Relaxed structures: NaZnAs

The amount of Te in strained NaZnAs was varied, by putting it in place of one As atom in cells of 48, 24 and 12 atoms. In each cell the atoms and the lattice normal to the strained plane relaxed.

NaZnAs (P4/nmm), under +2.25% of biaxial strain in the (001) plane, relaxed in SCAN (GPAW):
{"group": "P4/nmm", "origin": 2, "cell": {"a": 4.217, "c": 6.938}, "sites": [["As", "2c", 0.25, 0.25, 0.7849], ["Na", "2c", 0.25, 0.25, 0.349], ["Zn", "2a", 0.25, 0.75, 0]]}

Te substituting for As in NaZnAs (P4/nmm), under +2.25% of biaxial strain in the (001) plane, 6.25% Te, relaxed in PBEsol (VASP):
{"group": "I4mm", "cell": {"a": 11.927, "c": 14.0}, "sites": [["As", "2a", 0, 0, 0.7331], ["As", "4b", 0, 0.5, 0.2336], ["As", "8c", 0.2488, 0.2488, 0.7331], ["As", "8d", 0, 0.2499, 0.5177], ["As", "8d", 0, 0.2507, 0.0179], ["Na", "2a", 0, 0, 0.4599], ["Na", "2a", 0, 0, 0.9518], ["Na", "4b", 0, 0.5, 0.4513], ["Na", "8c", 0.2457, 0.2457, 0.4479], ["Na", "8d", 0, 0.2491, 0.8006], ["Na", "8d", 0, 0.2584, 0.3001], ["Te", "2a", 0, 0, 0.2377], ["Zn", "8c", 0.1247, 0.1247, 0.6261], ["Zn", "8c", 0.1358, 0.1358, 0.1172], ["Zn", "16e", 0.1226, 0.3744, 0.6256]]}

Te substituting for As in NaZnAs (P4/nmm), under +2.25% of biaxial strain in the (001) plane, 12.5% Te, relaxed in PBEsol (VASP):
{"group": "I4mm", "cell": {"a": 8.434, "c": 14.021}, "sites": [["As", "2a", 0, 0, 0.6083], ["As", "4b", 0, 0.5, 0.1086], ["As", "8c", 0.2498, 0.2498, 0.3933], ["Na", "2a", 0, 0, 0.3353], ["Na", "2a", 0, 0, 0.8305], ["Na", "4b", 0, 0.5, 0.3215], ["Na", "8c", 0.2419, 0.2419, 0.6753], ["Te", "2a", 0, 0, 0.1132], ["Zn", "8d", 0, 0.2477, 0.5017], ["Zn", "8d", 0, 0.2698, 0.9928]]}

Te substituting for As in NaZnAs (P4/nmm), under +2.25% of biaxial strain in the (001) plane, 25% Te, relaxed in PBEsol (VASP):
12
Lattice="-4.2169 4.2169 0 -4.2169 -4.2169 0 0 -4.2169 7.1387" pbc="T T T"
Te -6.325 0 1.544
As -2.108 0 1.628
Na -4.217 -2.108 2.536
Na -4.217 2.108 2.536
Na -2.108 -4.217 4.628
Na -6.325 -4.217 4.747
As -4.217 -6.325 5.634
As -4.217 -2.108 5.634
Zn -2.108 -6.149 7.056
Zn -4.04 -4.217 7.056
Zn -0.177 -4.217 7.056
Zn -2.108 -2.285 7.056

Te substituting for As in NaZnAs (P4/nmm), under +2.25% of biaxial strain in the (001) plane, 25% Te, relaxed in SCAN (GPAW):
12
Lattice="-4.2169 4.2169 0 -4.2169 -4.2169 0 0 -4.2169 7.1213" pbc="T T T"
Te -6.325 0 1.525
As -2.108 0 1.641
Na -4.217 -2.108 2.52
Na -4.217 2.108 2.52
Na -2.108 -4.217 4.607
Na -6.325 -4.217 4.764
As -4.217 -6.325 5.632
As -4.217 -2.108 5.632
Zn -2.108 -6.124 7.032
Zn -4.016 -4.217 7.032
Zn -0.201 -4.217 7.032
Zn -2.108 -2.31 7.032
